Relaxed structures: Ag8Cu

Films of Ag8Cu were cut with (001) or (100) faces. Each has the bulk's composition, and bare surfaces. Indices refer to the conventional cell of the ordered crystal (C2/m). On the cubic axes of the simpler crystal in which Cu and Ag aren't told apart, (001) is of the type {311} and (100) is of the type {322}. The in-plane lattice was held at the bulk's, and all atoms relaxed.

Ag8Cu (C2/m), relaxed in r2SCAN (VASP):
{"group": "C2/m", "cell": {"a": 9.553, "b": 2.905, "c": 11.788, "beta": 113.27}, "sites": [["Ag", "4i", 0.0397, 0.5, 0.2086], ["Ag", "4i", 0.1075, 0, 0.4405], ["Ag", "4i", 0.1745, 0.5, 0.6695], ["Ag", "4i", 0.2403, 0, 0.8957], ["Cu", "2a", 0, 0, 0]]}

Ag8Cu (C2/m), relaxed in PBEsol (VASP):
{"group": "C2/m", "cell": {"a": 9.433, "b": 2.869, "c": 11.634, "beta": 113.18}, "sites": [["Ag", "4i", 0.0412, 0.5, 0.2097], ["Ag", "4i", 0.1078, 0, 0.4408], ["Ag", "4i", 0.1739, 0.5, 0.6693], ["Ag", "4i", 0.2384, 0, 0.8951], ["Cu", "2a", 0, 0, 0]]}

Ag8Cu (C2/m), relaxed in WC (SIESTA):
{"group": "C2/m", "cell": {"a": 9.51, "b": 2.891, "c": 11.705, "beta": 113.52}, "sites": [["Ag", "4i", 0.0394, 0.5, 0.2088], ["Ag", "4i", 0.1073, 0, 0.4404], ["Ag", "4i", 0.1751, 0.5, 0.6695], ["Ag", "4i", 0.2403, 0, 0.8956], ["Cu", "2a", 0, 0, 0]]}

The (001) surface of Ag8Cu (C2/m), 10.7 Å film, relaxed in r2SCAN (VASP):
9
Lattice="2.9053 0 0 -1.4526 4.7759 0 0 0 22.4359" pbc="T T F"
Ag 0 3.651 6.558
Ag 1.453 1.471 7.59
Ag 1.453 4.13 8.97
Ag 0 1.929 10.082
Cu 0 4.7 11.218
Ag 1.453 2.694 12.354
Ag 0 0.493 13.466
Ag 0 3.153 14.846
Ag 1.453 0.972 15.878

The (001) surface of Ag8Cu (C2/m), 10.7 Å film, relaxed in PBEsol (VASP):
9
Lattice="2.8693 0 0 -1.4347 4.716 0 0 0 22.4359" pbc="T T F"
Ag 0 3.622 6.602
Ag 1.435 1.469 7.636
Ag 1.435 4.088 8.982
Ag 0 1.918 10.09
Cu 0 4.641 11.218
Ag 1.435 2.647 12.346
Ag 0 0.478 13.454
Ag 0 3.096 14.8
Ag 1.435 0.943 15.834

The (001) surface of Ag8Cu (C2/m), 10.7 Å film, relaxed in WC (SIESTA):
9
Lattice="2.8903 0 0 -1.4452 4.7534 0 0 0 22.4359" pbc="T T F"
Ag 0 3.632 6.589
Ag 1.445 1.457 7.626
Ag 1.445 4.1 8.987
Ag 0 1.917 10.09
Cu 0 4.677 11.218
Ag 1.445 2.684 12.345
Ag 0 0.501 13.449
Ag 0 3.144 14.81
Ag 1.445 0.969 15.847

The (100) surface of Ag8Cu (C2/m), 8.7 Å film, relaxed in r2SCAN (VASP):
18
Lattice="2.9053 0 0 0 11.7898 0 0 0 21.5555" pbc="T T F"
Ag 1.453 11.759 6.769
Ag 0 2.467 7.085
Ag 1.453 4.954 7.543
Ag 0 7.501 8.044
Cu 1.453 9.756 8.671
Ag 0 0.277 9.113
Ag 1.453 2.799 9.546
Ag 0 5.271 9.99
Ag 1.453 7.723 10.507
Ag 0 10.071 11.049
Ag 1.453 0.733 11.566
Ag 0 3.206 12.01
Ag 1.453 5.728 12.443
Cu 0 8.038 12.884
Ag 1.453 10.293 13.511
Ag 0 1.051 14.013
Ag 1.453 3.538 14.471
Ag 0 6.035 14.787

The (100) surface of Ag8Cu (C2/m), 8.7 Å film, relaxed in PBEsol (VASP):
18
Lattice="2.8693 0 0 0 11.6347 0 0 0 21.5555" pbc="T T F"
Ag 1.435 11.618 6.806
Ag 0 2.443 7.134
Ag 1.435 4.893 7.589
Ag 0 7.39 8.087
Cu 1.435 9.634 8.688
Ag 0 0.291 9.126
Ag 1.435 2.768 9.561
Ag 0 5.204 10.006
Ag 1.435 7.619 10.517
Ag 0 9.941 11.039
Ag 1.435 0.722 11.55
Ag 0 3.157 11.994
Ag 1.435 5.635 12.429
Cu 0 7.926 12.867
Ag 1.435 10.17 13.468
Ag 0 1.033 13.967
Ag 1.435 3.483 14.422
Ag 0 5.942 14.749

The (100) surface of Ag8Cu (C2/m), 8.7 Å film, relaxed in WC (SIESTA):
18
Lattice="2.8903 0 0 0 11.7041 0 0 0 21.5555" pbc="T T F"
Ag 1.445 11.658 6.787
Ag 0 2.444 7.106
Ag 1.445 4.921 7.554
Ag 0 7.446 8.051
Cu 1.445 9.697 8.691
Ag 0 0.294 9.126
Ag 1.445 2.781 9.553
Ag 0 5.233 9.99
Ag 1.445 7.663 10.503
Ag 0 10.002 11.052
Ag 1.445 0.727 11.566
Ag 0 3.179 12.002
Ag 1.445 5.667 12.429
Cu 0 7.968 12.864
Ag 1.445 10.219 13.504
Ag 0 1.04 14.002
Ag 1.445 3.517 14.45
Ag 0 6.007 14.768
